Relaxed structures: La3ScO

In La3ScO, one O atom in 7 was replaced by N or S. All runs used one cell of 35 atoms, in which the atoms and the lattice relaxed.

La3ScO (R-3m), relaxed in r2SCAN:
{"group": "R-3m", "cell": {"a": 7.252, "c": 8.886}, "sites": [["La", "9e", 0, 0.5, 0], ["O", "3b", 0, 0, 0.5], ["Sc", "3a", 0, 0, 0]]}

La3ScO (R-3m), relaxed in PBEsol:
{"group": "R-3m", "cell": {"a": 7.123, "c": 8.72}, "sites": [["La", "9e", 0, 0.5, 0], ["O", "3b", 0, 0, 0.5], ["Sc", "3a", 0, 0, 0]]}

La3ScO (R-3m), relaxed in HSE06:
{"group": "R-3m", "cell": {"a": 7.253, "c": 8.894}, "sites": [["La", "9e", 0, 0.5, 0], ["O", "3b", 0, 0, 0.5], ["Sc", "3a", 0, 0, 0]]}

N substituting for O in La3ScO (R-3m), 1 in 7, relaxed in r2SCAN:
{"group": "R-3", "cell": {"a": 19.216, "c": 8.896}, "sites": [["La", "9e", 0, 0.5, 0], ["La", "18f", 0.0237, 0.1179, 0.335], ["La", "18f", 0.0242, 0.6193, 0.334], ["La", "18f", 0.0713, 0.8571, 0.0001], ["N", "3b", 0, 0, 0.5], ["O", "18f", 0.0482, 0.2391, 0.1651], ["Sc", "3a", 0, 0, 0], ["Sc", "18f", 0.048, 0.2396, 0.6676]]}

N substituting for O in La3ScO (R-3m), 1 in 7, relaxed in PBEsol:
{"group": "R-3", "cell": {"a": 18.873, "c": 8.731}, "sites": [["La", "9e", 0, 0.5, 0], ["La", "18f", 0.0237, 0.1181, 0.3348], ["La", "18f", 0.0242, 0.6193, 0.3341], ["La", "18f", 0.0712, 0.857, 0.0001], ["N", "3b", 0, 0, 0.5], ["O", "18f", 0.0482, 0.2391, 0.165], ["Sc", "3a", 0, 0, 0], ["Sc", "18f", 0.0479, 0.2396, 0.6676]]}

N substituting for O in La3ScO (R-3m), 1 in 7, relaxed in HSE06:
{"group": "R-3", "cell": {"a": 19.219, "c": 8.904}, "sites": [["La", "9e", 0, 0.5, 0], ["La", "18f", 0.0236, 0.1178, 0.3352], ["La", "18f", 0.0241, 0.6193, 0.3341], ["La", "18f", 0.0714, 0.8571, 0.0003], ["N", "3b", 0, 0, 0.5], ["O", "18f", 0.0481, 0.2391, 0.1649], ["Sc", "3a", 0, 0, 0], ["Sc", "18f", 0.0479, 0.2393, 0.6673]]}

S substituting for O in La3ScO (R-3m), 1 in 7, relaxed in r2SCAN:
{"group": "R-3", "cell": {"a": 19.429, "c": 9.001}, "sites": [["La", "9e", 0, 0.5, 0], ["La", "18f", 0.0226, 0.6188, 0.3338], ["La", "18f", 0.0253, 0.1281, 0.3202], ["La", "18f", 0.072, 0.8563, 0.0004], ["O", "18f", 0.0486, 0.2422, 0.1603], ["S", "3b", 0, 0, 0.5], ["Sc", "3a", 0, 0, 0], ["Sc", "18f", 0.0475, 0.2379, 0.666]]}

S substituting for O in La3ScO (R-3m), 1 in 7, relaxed in PBEsol:
{"group": "R-3", "cell": {"a": 19.078, "c": 8.834}, "sites": [["La", "9e", 0, 0.5, 0], ["La", "18f", 0.0231, 0.6193, 0.3352], ["La", "18f", 0.0252, 0.1276, 0.3205], ["La", "18f", 0.0722, 0.8562, 0.0005], ["O", "18f", 0.0488, 0.2424, 0.1598], ["S", "3b", 0, 0, 0.5], ["Sc", "3a", 0, 0, 0], ["Sc", "18f", 0.0475, 0.2379, 0.6658]]}

S substituting for O in La3ScO (R-3m), 1 in 7, relaxed in HSE06:
{"group": "R-3", "cell": {"a": 19.428, "c": 9.004}, "sites": [["La", "9e", 0, 0.5, 0], ["La", "18f", 0.0222, 0.6185, 0.3331], ["La", "18f", 0.0253, 0.1281, 0.3205], ["La", "18f", 0.072, 0.8563, 0.0004], ["O", "18f", 0.0484, 0.2421, 0.1607], ["S", "3b", 0, 0, 0.5], ["Sc", "3a", 0, 0, 0], ["Sc", "18f", 0.0474, 0.2375, 0.6657]]}
